Relaxed structures: CaCH2O3Cl

Biaxial strain was applied to CaCH2O3Cl in the (001) plane. Positive strain is tensile. The atoms and the rest of the lattice relaxed, so that the only stress is the imposed one.

CaCH2O3Cl (C2/m), -2% biaxial strain in the (001) plane, relaxed in r2SCAN (VASP):
{"group": "C2/m", "cell": {"a": 9.611, "b": 7.181, "c": 6.877, "beta": 129.3}, "sites": [["C", "4h", 0, 0.3928, 0.5], ["Ca", "4i", 0.1325, 0, 0.3784], ["Cl", "4i", 0.2374, 0, 0.8823], ["H", "8j", 0.0913, 0.2776, 0.027], ["O", "4g", 0, 0.1928, 0], ["O", "8j", 0.1128, 0.3143, 0.4911]]}

CaCH2O3Cl (C2/m), -2% biaxial strain in the (001) plane, relaxed in PBE (VASP):
{"group": "C2/m", "cell": {"a": 9.67, "b": 7.266, "c": 7.066, "beta": 128.93}, "sites": [["C", "4h", 0, 0.3934, 0.5], ["Ca", "4i", 0.1302, 0, 0.3753], ["Cl", "4i", 0.2349, 0, 0.8684], ["H", "8j", 0.0929, 0.2779, 0.0315], ["O", "4g", 0, 0.1925, 0], ["O", "8j", 0.1133, 0.3153, 0.4922]]}

CaCH2O3Cl (C2/m), -1% biaxial strain in the (001) plane, relaxed in PBE (VASP):
{"group": "C2/m", "cell": {"a": 9.768, "b": 7.34, "c": 7.088, "beta": 129.82}, "sites": [["C", "4h", 0, 0.3942, 0.5], ["Ca", "4i", 0.1318, 0, 0.3792], ["Cl", "4i", 0.2351, 0, 0.8678], ["H", "8j", 0.0927, 0.2761, 0.0327], ["O", "4g", 0, 0.1917, 0], ["O", "8j", 0.1124, 0.3168, 0.4926]]}

CaCH2O3Cl (C2/m), +1% biaxial strain in the (001) plane, relaxed in r2SCAN (VASP):
{"group": "C2/m", "cell": {"a": 9.904, "b": 7.401, "c": 6.959, "beta": 131.73}, "sites": [["C", "4h", 0, 0.3949, 0.5], ["Ca", "4i", 0.1373, 0, 0.3885], ["Cl", "4i", 0.2371, 0, 0.8798], ["H", "8j", 0.0906, 0.2723, 0.0299], ["O", "4g", 0, 0.1905, 0], ["O", "8j", 0.1103, 0.3186, 0.4923]]}

CaCH2O3Cl (C2/m), +1% biaxial strain in the (001) plane, relaxed in PBE (VASP):
{"group": "C2/m", "cell": {"a": 9.966, "b": 7.488, "c": 7.138, "beta": 131.36}, "sites": [["C", "4h", 0, 0.3957, 0.5], ["Ca", "4i", 0.1351, 0, 0.3852], ["Cl", "4i", 0.2349, 0, 0.8658], ["H", "8j", 0.0922, 0.273, 0.0347], ["O", "4g", 0, 0.1905, 0], ["O", "8j", 0.1109, 0.3199, 0.4936]]}

CaCH2O3Cl (C2/m), +2% biaxial strain in the (001) plane, relaxed in r2SCAN (VASP):
{"group": "C2/m", "cell": {"a": 10.001, "b": 7.474, "c": 6.986, "beta": 132.41}, "sites": [["C", "4h", 0, 0.3957, 0.5], ["Ca", "4i", 0.1388, 0, 0.3908], ["Cl", "4i", 0.2366, 0, 0.8784], ["H", "8j", 0.0903, 0.2708, 0.0308], ["O", "4g", 0, 0.19, 0], ["O", "8j", 0.1096, 0.3201, 0.493]]}

CaCH2O3Cl (C2/m), +2% biaxial strain in the (001) plane, relaxed in PBE (VASP):
{"group": "C2/m", "cell": {"a": 10.065, "b": 7.562, "c": 7.164, "beta": 132.03}, "sites": [["C", "4h", 0, 0.3965, 0.5], ["Ca", "4i", 0.1367, 0, 0.3875], ["Cl", "4i", 0.2346, 0, 0.8643], ["H", "8j", 0.092, 0.2716, 0.0357], ["O", "4g", 0, 0.1901, 0], ["O", "8j", 0.1102, 0.3214, 0.4944]]}

CaCH2O3Cl (C2/m), +2% biaxial strain in the (001) plane, other dimensions held, relaxed in r2SCAN (VASP):
{"group": "C2/m", "cell": {"a": 10.002, "b": 7.474, "c": 6.995, "beta": 131.63}, "sites": [["C", "4h", 0, 0.3957, 0.5], ["Ca", "4i", 0.1384, 0, 0.3893], ["Cl", "4i", 0.2349, 0, 0.8752], ["H", "8j", 0.0895, 0.2711, 0.0292], ["O", "4g", 0, 0.1903, 0], ["O", "8j", 0.1098, 0.3201, 0.4931]]}

CaCH2O3Cl (C2/m), +2% biaxial strain in the (001) plane, other dimensions held, relaxed in PBE (VASP):
{"group": "C2/m", "cell": {"a": 10.064, "b": 7.562, "c": 7.175, "beta": 131.19}, "sites": [["C", "4h", 0, 0.3965, 0.5], ["Ca", "4i", 0.1364, 0, 0.3863], ["Cl", "4i", 0.2325, 0, 0.8605], ["H", "8j", 0.0911, 0.272, 0.0341], ["O", "4g", 0, 0.1905, 0], ["O", "8j", 0.1105, 0.3215, 0.4948]]}
